Relaxed structures: VNi2

Films of VNi2 with (100) faces were cut to different thicknesses. Each has the bulk's composition, and bare surfaces. The in-plane lattice was held at the bulk's, and all atoms relaxed.

The (100) surface of VNi2 (Immm), 3.7 Å film, relaxed in PBEsol (VASP):
9
Lattice="3.5181 0 0 0 7.5054 0 0 0 15.4972" pbc="T T F"
Ni 1.759 1.233 6.568
Ni 1.759 6.272 6.568
V 1.759 3.753 6.65
V 0 0 7.749
Ni 0 2.501 7.749
Ni 0 5.005 7.749
V 1.759 3.753 8.847
Ni 1.759 1.233 8.93
Ni 1.759 6.272 8.93

The (100) surface of VNi2 (Immm), 5.0 Å film, relaxed in PBEsol (VASP):
12
Lattice="3.5181 0 0 0 7.5054 0 0 0 16.7459" pbc="T T F"
Ni 1.759 1.276 6.594
Ni 1.759 6.229 6.594
V 1.759 3.753 6.695
V 0 0 7.651
Ni 0 2.515 7.715
Ni 0 4.991 7.715
Ni 1.759 1.238 9.031
Ni 1.759 6.267 9.031
V 1.759 3.753 9.095
V 0 0 10.051
Ni 0 2.477 10.152
Ni 0 5.029 10.152

The (100) surface of VNi2 (Immm), 6.2 Å film, relaxed in PBEsol (VASP):
15
Lattice="3.5181 0 0 0 7.5054 0 0 0 17.9945" pbc="T T F"
Ni 1.759 1.248 6.589
V 1.759 3.753 6.648
Ni 1.759 6.258 6.589
V 0 0 7.632
Ni 0 2.509 7.695
Ni 0 4.997 7.695
Ni 1.759 1.236 8.997
V 1.759 3.753 8.997
Ni 1.759 6.269 8.997
Ni 0 2.509 10.299
Ni 0 4.997 10.299
V 0 0 10.362
V 1.759 3.753 11.347
Ni 1.759 1.248 11.406
Ni 1.759 6.258 11.406
